Relaxed structures: Hf3ZrO8

Biaxial strain was applied to Hf3ZrO8 in the (001) plane. Positive strain is tensile. Indices refer to the conventional cell of the ordered crystal (Amm2). On the tetragonal axes of the simpler crystal in which Zr and Hf aren't told apart, (001) is of the type {001}. The atoms and the rest of the lattice relaxed, so that the only stress is the imposed one.

Hf3ZrO8 (Amm2), -0.8% biaxial strain in the (001) plane, relaxed in PBE (VASP):
{"group": "Amm2", "cell": {"a": 3.569, "b": 7.135, "c": 10.52}, "sites": [["Hf", "2a", 0, 0, 0.9993], ["Hf", "4e", 0.5, 0.2497, 0.25], ["O", "2b", 0.5, 0, 0.1525], ["O", "2b", 0.5, 0, 0.4006], ["O", "2b", 0.5, 0, 0.653], ["O", "2b", 0.5, 0, 0.9028], ["O", "4d", 0, 0.2476, 0.8473], ["O", "4d", 0, 0.2486, 0.0983], ["Zr", "2a", 0, 0, 0.5006]]}

Hf3ZrO8 (Amm2), +0.8% biaxial strain in the (001) plane, relaxed in PBE (VASP):
{"group": "Amm2", "cell": {"a": 3.627, "b": 7.25, "c": 10.451}, "sites": [["Hf", "2a", 0, 0, 0.9992], ["Hf", "4e", 0.5, 0.2497, 0.25], ["O", "2b", 0.5, 0, 0.1537], ["O", "2b", 0.5, 0, 0.4019], ["O", "2b", 0.5, 0, 0.654], ["O", "2b", 0.5, 0, 0.9038], ["O", "4d", 0, 0.2474, 0.8462], ["O", "4d", 0, 0.2485, 0.0971], ["Zr", "2a", 0, 0, 0.5007]]}

Hf3ZrO8 (Amm2), +1.6% biaxial strain in the (001) plane, relaxed in PBE (VASP):
{"group": "Amm2", "cell": {"a": 3.655, "b": 7.308, "c": 10.422}, "sites": [["Hf", "2a", 0, 0, 0.9992], ["Hf", "4e", 0.5, 0.2497, 0.25], ["O", "2b", 0.5, 0, 0.1544], ["O", "2b", 0.5, 0, 0.4026], ["O", "2b", 0.5, 0, 0.6547], ["O", "2b", 0.5, 0, 0.9045], ["O", "4d", 0, 0.2473, 0.8455], ["O", "4d", 0, 0.2484, 0.0965], ["Zr", "2a", 0, 0, 0.5007]]}

Hf3ZrO8 (Amm2), +1.6% biaxial strain in the (001) plane, other dimensions held, relaxed in PBE (VASP):
{"group": "Amm2", "cell": {"a": 3.655, "b": 7.308, "c": 10.484}, "sites": [["Hf", "2a", 0, 0, 0.9991], ["Hf", "4e", 0.5, 0.2497, 0.25], ["O", "2b", 0.5, 0, 0.1553], ["O", "2b", 0.5, 0, 0.4035], ["O", "2b", 0.5, 0, 0.6556], ["O", "2b", 0.5, 0, 0.9054], ["O", "4d", 0, 0.2472, 0.8446], ["O", "4d", 0, 0.2484, 0.0955], ["Zr", "2a", 0, 0, 0.5007]]}
